Relaxed structures: TaTiN2

In TaTiN2, a fraction x of the N atoms was replaced by P. Every composition used one cell of 8 atoms with 4 of these sites, and the atoms and the lattice relaxed.

TaTiP2 (P4/mmm), relaxed in LDA (Quantum ESPRESSO):
{"group": "P4/mmm", "cell": {"a": 3.494, "c": 4.939}, "sites": [["P", "1a", 0, 0, 0], ["P", "1d", 0.5, 0.5, 0.5], ["Ta", "1b", 0, 0, 0.5], ["Ti", "1c", 0.5, 0.5, 0]]}
